Hexagonal Ti3Sn3N8 from first principles

Ti3Sn3N8 was built from Ge3Si3N8 (P3; itself made from Si3N4 by substitution) by replacing Si by Sn, then replacing Ge by Ti.

Structure relaxed by PBE in our DFT code. Also run on that structure: the hybrid HSE06 (VASP). Relaxed separately: the machine-learned potential PET-OMAD-S and PBEsol (VASP).

 So the relaxed lattice, and any moduli, can be off.

data_Ti3Sn3N8
_symmetry_space_group_name_H-M 'P-6'
_symmetry_Int_Tables_number 174
_cell_length_a 8.64
_cell_length_b 8.64
_cell_length_c 3.376
_cell_angle_alpha 90
_cell_angle_beta 90
_cell_angle_gamma 120
loop_
_atom_site_label
_atom_site_fract_x
_atom_site_fract_y
_atom_site_fract_z
N1 0.0353 0.3448 0
N2 0.3126 0.3092 0.5
N3 0.3333 0.6667 0.5
N4 0.6667 0.3333 0
Sn1 0.3973 0.2376 0
Ti1 0.164 0.4164 0.5

Ti has 4 N at 1.91 to 1.94 Å; Sn has 4 N at 2.04 to 2.08 Å.

At 0 K, PBE finds no imaginary vibration at the zone centre, though PET-OMAD-S finds it unstable against strain.

Property | Method and value
Band gap (eV) | PBE gives 1.48, HSE06 gives 2.73, PBEsol gives 1.53
Formation energy (eV/atom) | PBE gives −0.457, PET-OMAD-S gives −0.594
Volume per atom (Å³) | PBE gives 15.59, PET-OMAD-S gives 15.08, PBEsol gives 15.18
Mean static permittivity | PBE gives 16.6
Bulk modulus (GPa) | PBE gives 123
Harmonic-mean electron mass (m_e) | PBE gives 0.457
Mean electronic permittivity | PBE gives 6.98

In PBE the gap is direct; the valence edge is mainly N p; the conduction edge is mainly Sn s and N s.

Computing times, on virtual CPUs of a shared Intel Xeon (Granite Rapids) server
Method | k-points | One run
PBE (our DFT code) | 3×3×7 | 52 s on 1 CPU
HSE06 (VASP) | 2×2×4 | not given
PET-OMAD-S | n/a | under 1 s on 1 CPU
One run is the wall time to compute the 14-atom cell from scratch, at fixed geometry with those k-points, plus any analysis of its bands, orbitals and charges, which differs between methods.